Crystal record: YScIn2N4 (P-42m)

This crystal was derived from YSc3N4 (P-43m; itself made from GaAl3N4 by substitution) by replacing 66.7% of the Sc by In in an ordered pattern.

r2SCAN: meta-GGA DFT (our DFT code), gave the structure
HSE06: hybrid DFT (our DFT code), at the r2SCAN geometry
PBEsol: plane-wave DFT (our DFT code), relaxed for itself
PET-MAD-S 1.6: machine-learned potential, relaxed for itself

Computing times, on virtual CPUs of a shared AMD EPYC server
Method | k-points | One run
r2SCAN (our DFT code) | 5×5×5 | 22 s on 1 CPU
PBEsol (our DFT code) | 5×5×5 | 15 s on 1 CPU
rSCAN (GPAW) | 5×5×5 | not given
mTASK (VASP) | 5×5×5 | not given
HSE06 (our DFT code) | 3×3×3 | 28 s on 1 CPU
PET-MAD-S 1.6 | n/a | under 1 s on 1 CPU
One run is the wall time to compute the 8-atom cell from scratch, at fixed geometry with those k-points, plus any analysis of its bands, orbitals and charges, which differs between methods.

data_YScIn2N4
_symmetry_space_group_name_H-M 'P-42m'
_symmetry_Int_Tables_number 111
_cell_length_a 5.069
_cell_length_b 5.069
_cell_length_c 4.958
_cell_angle_alpha 90
_cell_angle_beta 90
_cell_angle_gamma 90
loop_
_atom_site_label
_atom_site_fract_x
_atom_site_fract_y
_atom_site_fract_z
N1 0.261 0.739 0.2478
In1 0 0.5 0.5
Sc1 0.5 0.5 0
Y1 0 0 0

Y has 4 N at 2.24 Å; Sc has 4 N at 2.11 Å; In has 4 N at 2.19 Å.

At 0 K, r2SCAN finds no imaginary vibration at the zone centre.

Band gap (eV): r2SCAN gives 1.15, HSE06 gives 1.79, PBEsol gives 0.79
Formation energy (eV/atom): r2SCAN gives −0.906, PBEsol gives −0.778, PET-MAD-S 1.6 gives −0.922
Volume per atom (Å³): r2SCAN gives 15.93, PBEsol gives 15.70, PET-MAD-S 1.6 gives 16.03
Mean static permittivity: r2SCAN gives 11.8
Bulk modulus (GPa): PBEsol gives 132, PET-MAD-S 1.6 gives 127
Harmonic-mean electron mass (m_e): r2SCAN gives 0.256, PBEsol gives 0.243
Harmonic-mean hole mass (m_e): r2SCAN gives 1.02, PBEsol gives 1.01

In r2SCAN the gap is indirect; the valence edge is mainly N p.